Fe2MnNi5 (Pmmm)

This crystal was modelled from Fe2CoNi5 (Pmmm; itself made from Ni3Fe by substitution) by replacing Co by Mn.

Method
We optimised the atoms and lattice with plane-wave PBE, keeping the symmetry. For comparison we relaxed it with the machine-learned potential SevenNet-0.

Computing times, on virtual CPUs of a shared Intel Xeon (Granite Rapids) server
Method | k-points | Work | Runs | Total CPU time
PBE | 11×11×6 | 6 cells of 8 atoms, relaxed | 44 | 2.6 h
SevenNet-0 | n/a | 6 cells of 8 atoms, relaxed, some with phonons and elastic constants | 199 | 1.9 min
This crystal was computed as one of a series. A total includes any relaxation, mostly from another method's geometry, and further runs for band edges, spin states, other properties or references, whose cells and meshes can differ.

The density of states is a broadened average over interpolated bands, and can be 20% or more from the value at the Fermi level itself. The formation energy's elemental references include antiferromagnetic fcc Mn. Bulk Fe2MnNi5 was computed with parallel spins. At its relaxed geometry under PBE, one antiparallel start ends within 15 meV per magnetic atom, so the true order is left open.

Properties
Property | PBE | SevenNet-0
Formation energy (eV/atom) | −0.045 | 0.007
Spin moment per atom (μB) | 1.53 | n/a
Volume per atom (Å³) | 11.46 | 11.21
Bulk modulus (GPa) | n/a | 143
Density of states at E_F (states/eV per atom) | 0.89 | n/a

It has no band gap in PBE, and the states at the Fermi level are mainly Ni d and Fe d.

Stability
At 0 K, SevenNet-0 finds no imaginary vibration in a supercell of 64 atoms.

Structure
The crystal is orthorhombic (Pmmm). Its primitive cell in POSCAR format:
Fe2MnNi5
1.0
0 -3.5853 0
3.523 0 0
0 0 7.2565
Fe Mn Ni
2 1 5
Direct
0 0 0.7409
0 0 0.2591
0.5 0 0
0.5 0 0.5
0 0.5 0.5
0.5 0.5 0.745
0 0.5 0
0.5 0.5 0.255